Relaxed structures: Cd2SeTe

Biaxial strain was applied to Cd2SeTe in the (0001) plane. Positive strain is tensile. The atoms and the rest of the lattice relaxed, so that the only stress is the imposed one.

Cd2SeTe (P3m1), relaxed in LAK (VASP):
{"group": "P3m1", "cell": {"a": 4.569, "c": 7.496}, "sites": [["Cd", "1a", 0, 0, 0.484], ["Cd", "1b", "1/3", "2/3", 0.0135], ["Se", "1a", 0, 0, 0.1226], ["Te", "1b", "1/3", "2/3", 0.6279]]}

Cd2SeTe (P3m1), +0.75% biaxial strain in the (0001) plane, relaxed in PBE (GPAW):
{"group": "P3m1", "cell": {"a": 4.552, "c": 7.352}, "sites": [["Cd", "1a", 0, 0, 0.4858], ["Cd", "1b", "1/3", "2/3", 0.0151], ["Se", "1a", 0, 0, 0.121], ["Te", "1b", "1/3", "2/3", 0.626]]}

Cd2SeTe (P3m1), +2.25% biaxial strain in the (0001) plane, relaxed in PBE (GPAW):
{"group": "P3m1", "cell": {"a": 4.619, "c": 7.269}, "sites": [["Cd", "1a", 0, 0, 0.4884], ["Cd", "1b", "1/3", "2/3", 0.0174], ["Se", "1a", 0, 0, 0.1188], ["Te", "1b", "1/3", "2/3", 0.6234]]}

Cd2SeTe (P3m1), +2.25% biaxial strain in the (0001) plane, relaxed in PBE+D3 (VASP):
{"group": "P3m1", "cell": {"a": 4.57, "c": 7.174}, "sites": [["Cd", "1a", 0, 0, 0.4877], ["Cd", "1b", "1/3", "2/3", 0.0199], ["Se", "1a", 0, 0, 0.1168], ["Te", "1b", "1/3", "2/3", 0.6237]]}

Cd2SeTe (P3m1), +2.25% biaxial strain in the (0001) plane, relaxed in LAK (VASP):
{"group": "P3m1", "cell": {"a": 4.67, "c": 7.361}, "sites": [["Cd", "1a", 0, 0, 0.4877], ["Cd", "1b", "1/3", "2/3", 0.0178], ["Se", "1a", 0, 0, 0.1188], ["Te", "1b", "1/3", "2/3", 0.6237]]}

Cd2SeTe (P3m1), +2.25% biaxial strain in the (0001) plane, other dimensions held, relaxed in PBE (GPAW):
{"group": "P3m1", "cell": {"a": 4.619, "c": 7.395}, "sites": [["Cd", "1a", 0, 0, 0.487], ["Cd", "1b", "1/3", "2/3", 0.0153], ["Se", "1a", 0, 0, 0.1211], ["Te", "1b", "1/3", "2/3", 0.6247]]}
